Relaxed structures from a DFT study of Zn on Hf's site in HfSiO4 (I41/amd)

They can include metastable forms and reference structures, such as a clean host or a free molecule. Learned potentials proposed many of the starting structures, and made any amorphous part.

A periodic cell (Hf15O64Si16Zn, charge -1, net moment 1 μB), relaxed in HSE06:
96
Lattice="6.5812 -6.5812 5.9708 6.5812 6.5812 5.9708 -6.5812 -6.5812 5.9708" pbc="T T T"
O -1.21 -1.644 2.663
O 1.214 -1.642 2.662
Si 0.003 -1.65 3.738
Hf 3.285 1.651 3.729
O 3.302 -2.853 4.145
O 3.313 -0.433 4.143
O 0.002 -2.872 4.798
O 0.001 -0.435 4.807
Hf -0.002 -4.945 5.211
Si 3.325 -1.643 5.239
O -4.498 -4.938 5.638
O -2.076 -4.93 5.637
O 2.069 -4.937 5.637
O 4.49 -4.937 5.642
O 2.076 1.644 5.641
O 4.495 1.657 5.638
O 2.073 -1.647 6.28
O 4.508 -1.623 6.326
Si -3.29 -4.933 6.714
Si 3.28 -4.936 6.716
Hf 0.004 -1.648 6.721
Si 3.287 1.647 6.717
Hf 6.584 4.956 6.727
Zn 6.592 -1.705 6.872
O 6.575 0.444 7.036
O -0.015 -6.154 7.139
O 0.007 -3.73 7.139
O 6.578 -3.748 7.105
O 6.578 2.867 7.146
O 6.579 -6.158 7.152
O -3.291 -6.15 7.785
O 3.286 -6.152 7.788
O -3.282 -3.733 7.8
O 3.262 -3.737 7.804
O 3.272 0.447 7.799
O 3.296 2.865 7.787
Hf -3.298 -8.225 8.213
Hf 3.304 -8.226 8.209
Si -0.02 -4.942 8.21
Si 6.578 -4.917 8.203
Hf 3.336 -1.64 8.185
Si 6.578 1.593 8.174
O -1.214 -8.241 8.585
O 1.22 -8.247 8.575
O -1.212 -1.636 8.62
O 1.213 -1.635 8.621
O 5.307 -1.65 8.749
O 7.851 -1.646 8.747
O 1.191 -4.977 9.299
O -1.223 -4.917 9.29
O 5.368 -4.933 9.291
O 7.788 -4.932 9.291
O 5.371 1.612 9.269
O 7.786 1.611 9.267
Si 0.008 -8.307 9.627
Hf 3.295 -4.938 9.703
Si 6.58 -1.65 9.71
Si 0.001 -1.615 9.695
Hf 3.286 1.645 9.7
Hf 9.873 1.646 9.7
O 3.28 -9.434 10.114
O 3.279 -7.018 10.116
O 3.252 -2.87 10.129
O 9.904 -2.867 10.13
O 3.258 -0.422 10.128
O 9.905 -0.419 10.128
O 0.102 -6.916 10.532
O -0.009 -9.443 10.709
O 6.58 -2.863 10.805
O 0.005 -2.83 10.784
O -0.001 -0.413 10.787
O 6.578 -0.439 10.806
Hf -0.006 -11.471 11.223
Si 3.262 -8.227 11.214
Hf -0.007 -4.87 11.234
Hf 6.581 -4.94 11.197
Si 3.275 -1.645 11.184
Si 9.886 -1.642 11.184
O 2.083 -4.914 11.606
O 4.502 -4.937 11.611
O 2.086 -8.216 12.307
O 4.517 -8.231 12.25
O 2.073 -1.643 12.278
O 4.49 -1.648 12.256
O 8.671 -1.643 12.255
O 11.091 -1.644 12.277
Si 3.289 -4.932 12.687
Hf 6.581 -1.649 12.654
O 6.581 -6.146 13.105
O 6.579 -3.728 13.109
O 3.304 -6.134 13.768
O 3.284 -3.716 13.759
Hf 3.245 -8.223 14.158
Si 6.579 -4.939 14.187
O 5.362 -4.933 15.254
O 7.795 -4.929 15.255

A periodic cell (Hf15O64Si16Zn, charge -1, net moment 1 μB), relaxed in DD-RSH-CAM:
96
Lattice="6.5812 -6.5812 5.9708 6.5812 6.5812 5.9708 -6.5812 -6.5812 5.9708" pbc="T T T"
O -1.203 -1.643 2.663
O 1.206 -1.642 2.663
Si 0.002 -1.65 3.738
Hf 3.285 1.654 3.729
O 3.297 -2.846 4.145
O 3.312 -0.44 4.142
O 0.002 -2.864 4.797
O 0.002 -0.443 4.807
Hf -0.002 -4.944 5.211
Si 3.316 -1.642 5.237
O -4.49 -4.939 5.639
O -2.082 -4.93 5.639
O 2.076 -4.937 5.639
O 4.483 -4.938 5.642
O 2.084 1.644 5.644
O 4.489 1.661 5.638
O 2.074 -1.646 6.278
O 4.492 -1.622 6.321
Si -3.29 -4.934 6.714
Si 3.281 -4.936 6.715
Hf 0.002 -1.648 6.725
Si 3.288 1.649 6.717
Hf 6.583 4.962 6.721
Zn 6.594 -1.729 6.903
O 6.576 0.467 7.034
O -0.014 -6.146 7.144
O 6.579 -3.77 7.114
O 0.007 -3.736 7.138
O 6.579 2.871 7.148
O 6.578 -6.16 7.158
O -3.289 -6.143 7.785
O 3.284 -6.144 7.788
O -3.284 -3.74 7.798
O 3.268 -3.743 7.801
O 3.276 0.455 7.796
O 3.297 2.858 7.785
Hf -3.302 -8.226 8.208
Hf 3.308 -8.227 8.207
Si -0.015 -4.938 8.212
Si 6.578 -4.929 8.209
Hf 3.342 -1.639 8.183
Si 6.578 1.602 8.174
O -1.211 -8.256 8.582
O 1.214 -8.255 8.575
O -1.206 -1.634 8.622
O 1.208 -1.633 8.623
O 5.32 -1.65 8.749
O 7.84 -1.647 8.748
O 1.185 -4.97 9.301
O -1.214 -4.913 9.289
O 5.374 -4.939 9.294
O 7.781 -4.938 9.294
O 5.378 1.618 9.267
O 7.779 1.616 9.265
Si 0.006 -8.341 9.613
Hf 3.293 -4.932 9.704
Si 0.001 -1.611 9.693
Si 6.58 -1.65 9.718
Hf 3.285 1.643 9.7
Hf 9.873 1.643 9.699
O 3.282 -9.427 10.114
O 3.277 -7.023 10.116
O 3.256 -2.86 10.129
O 9.901 -2.857 10.131
O 3.263 -0.429 10.128
O 9.9 -0.427 10.128
O 0.1 -6.927 10.514
O -0.012 -9.443 10.715
O 6.58 -2.857 10.808
O 0.004 -2.818 10.781
O -0.001 -0.417 10.781
O 6.579 -0.443 10.809
Hf -0.004 -11.471 11.227
Si 3.27 -8.226 11.211
Hf 6.58 -4.94 11.199
Hf -0.005 -4.849 11.241
Si 3.276 -1.643 11.185
Si 9.884 -1.641 11.185
O 2.09 -4.909 11.608
O 4.494 -4.938 11.614
O 4.515 -8.23 12.248
O 2.103 -8.217 12.303
O 2.079 -1.641 12.274
O 4.483 -1.645 12.256
O 8.677 -1.641 12.256
O 11.083 -1.641 12.274
Si 3.289 -4.93 12.687
Hf 6.579 -1.65 12.65
O 6.581 -6.14 13.104
O 6.579 -3.736 13.109
O 3.3 -6.126 13.765
O 3.283 -3.722 13.758
Hf 3.242 -8.222 14.155
Si 6.579 -4.941 14.185
O 5.369 -4.933 15.25
O 7.788 -4.928 15.25
